Orthorhombic Sc4Zn6SiGe from first principles

Sc4Zn6SiGe was modelled from Sc2Zn3Si (Fmmm) by replacing 50% of the Si by Ge in an ordered pattern.

Method
r2SCAN: meta-GGA DFT (our DFT code), gave the structure
HSE06: hybrid DFT (our DFT code), relaxed for itself
PBEsol: plane-wave DFT (our DFT code), relaxed for itself
PET-MAD-S 1.6: machine-learned potential, relaxed for itself

Computing times, on virtual CPUs of a shared AMD EPYC server
Method | k-points | One run
r2SCAN (our DFT code) | 6×6×6 | 2 min on 1 CPU
r2SCAN (VASP) | 6×6×6 | not given
PBEsol (our DFT code) | 6×6×6 | 72 s on 1 CPU
r2SCAN (our DFT code, second run) | 6×6×6 | 56 s on 1 CPU
HSE06 (our DFT code) | 6×6×6 | 77 s on 8 CPUs
PET-MAD-S 1.6 | n/a | under 1 s on 1 CPU
One run is the wall time to compute the 12-atom cell from scratch, at fixed geometry with those k-points, plus any analysis of its bands, orbitals and charges, which differs between methods.

HSE06 tends to make a metal's bands too wide and its moments too large, so a GGA is often nearer to measurement. The density of states is a broadened average over interpolated bands, and can be 20% or more from the value at the Fermi level itself.

Structure
Orthorhombic, Fmm2 (No. 42), with a = 6.515 Å, b = 8.492 Å, c = 14.681 Å
Ge 4a (0, 0, 0.6664)
Si 4a (0, 0, 0.3336)
Sc 8b (1/4, 1/4, 0.2510), 8d (0.252, 0, 0.4989)
Zn 4a (0, 0, 0.8355), 4a (0, 0, 0.1672), 8c (0, 0.248, 0.0821), 8c (0, 0.247, 0.4167)

Properties
Property | Method and value
Formation energy (eV/atom) | r2SCAN gives −0.524, HSE06 gives −0.491, PBEsol gives −0.512, PET-MAD-S 1.6 gives −0.536
Volume per atom (Å³) | r2SCAN gives 16.92, HSE06 gives 17.24, PBEsol gives 16.50, PET-MAD-S 1.6 gives 16.95
Density of states within 0.4 eV of E_F (states/eV per atom) | r2SCAN gives 0.51, HSE06 gives 0.44, PBEsol gives 0.55

It has no band gap in r2SCAN, and the states at the Fermi level are mainly Sc d. It has none in HSE06 either.

Stability
At 0 K, PBEsol finds it unstable, with imaginary vibration at the zone centre (down to 35i cm⁻¹).